Relaxed structures: LiZnN

The outermost plane of Li on both faces of a (110) film of LiZnN was replaced by Cu, Ag or In. The film has 18 atoms in its cell. They relaxed, at the in-plane lattice that an earlier step gave it.

A (110) film of LiZnN, about 10 Å thick, relaxed in PBE (VASP):
18
Lattice="4.926 0 0 0 3.4832 0 0 0 21.6915" pbc="T T F"
Li 1.282 0 6.113
N 2.507 1.742 6.505
Zn 3.502 0 6.711
Zn 1.243 1.742 8.096
N 0.022 0 8.18
Li 3.745 1.742 8.333
Li 1.238 0 9.879
N 2.482 1.742 9.985
Zn 3.683 0 10.051
Zn 1.22 1.742 11.641
N 0.019 0 11.706
Li 3.701 1.742 11.813
Li 1.282 0 13.359
N 2.485 1.742 13.511
Zn 3.706 0 13.595
Zn 1.039 1.742 14.98
N 0.044 0 15.187
Li 3.745 1.742 15.579

A (110) film of LiZnN, about 10 Å thick, with Cu for the outermost Li, relaxed in PBE (VASP):
18
Lattice="4.926 0 0 0 3.4832 0 0 0 22.4655" pbc="T T F"
Cu 2.159 0 6.35
Zn 4.622 0 6.758
N 2.058 1.742 6.793
Li 3.43 1.742 8.45
Zn 1.014 1.742 8.63
N 4.725 0 8.729
Zn 3.418 0 10.329
Li 0.986 0 10.403
N 2.219 1.742 10.357
N 4.682 0 12.109
Zn 0.955 1.742 12.136
Li 3.449 1.742 12.062
N 2.262 1.742 13.737
Zn 3.477 0 13.835
Li 0.967 0 14.015
N 4.521 0 15.672
Zn 2.159 1.742 15.708
Cu 4.622 1.742 16.115

A (110) film of LiZnN, about 10 Å thick, with Ag for the outermost Li, relaxed in PBE (VASP):
18
Lattice="4.926 0 0 0 3.4832 0 0 0 22.4655" pbc="T T F"
Ag 1.253 0 5.858
N 2.611 1.742 6.863
Zn 3.645 0 7.004
Zn 1.167 1.742 8.328
N 4.898 0 8.61
Li 3.672 1.742 8.748
Li 1.247 0 10.196
N 2.469 1.742 10.36
Zn 3.669 0 10.482
Zn 1.206 1.742 11.983
N 0.006 0 12.106
Li 3.71 1.742 12.27
Li 1.209 0 13.718
N 2.435 1.742 13.855
Zn 3.63 0 14.138
Zn 1.181 1.742 15.462
N 0.148 0 15.603
Ag 3.716 1.742 16.608

A (110) film of LiZnN, about 10 Å thick, with In for the outermost Li, relaxed in PBE (VASP):
18
Lattice="4.926 0 0 0 3.4832 0 0 0 22.4655" pbc="T T F"
In 1.246 0 5.678
N 2.566 1.742 6.869
Zn 3.68 0 7.014
Zn 1.199 1.742 8.426
N 4.91 0 8.634
Li 3.69 1.742 8.736
Li 1.226 0 10.243
N 2.451 1.742 10.348
Zn 3.66 0 10.459
Zn 1.197 1.742 12.006
N 4.914 0 12.117
Li 3.689 1.742 12.222
Li 1.227 0 13.73
N 2.447 1.742 13.831
Zn 3.662 0 14.039
Zn 1.217 1.742 15.452
N 0.103 0 15.596
In 3.709 1.742 16.788
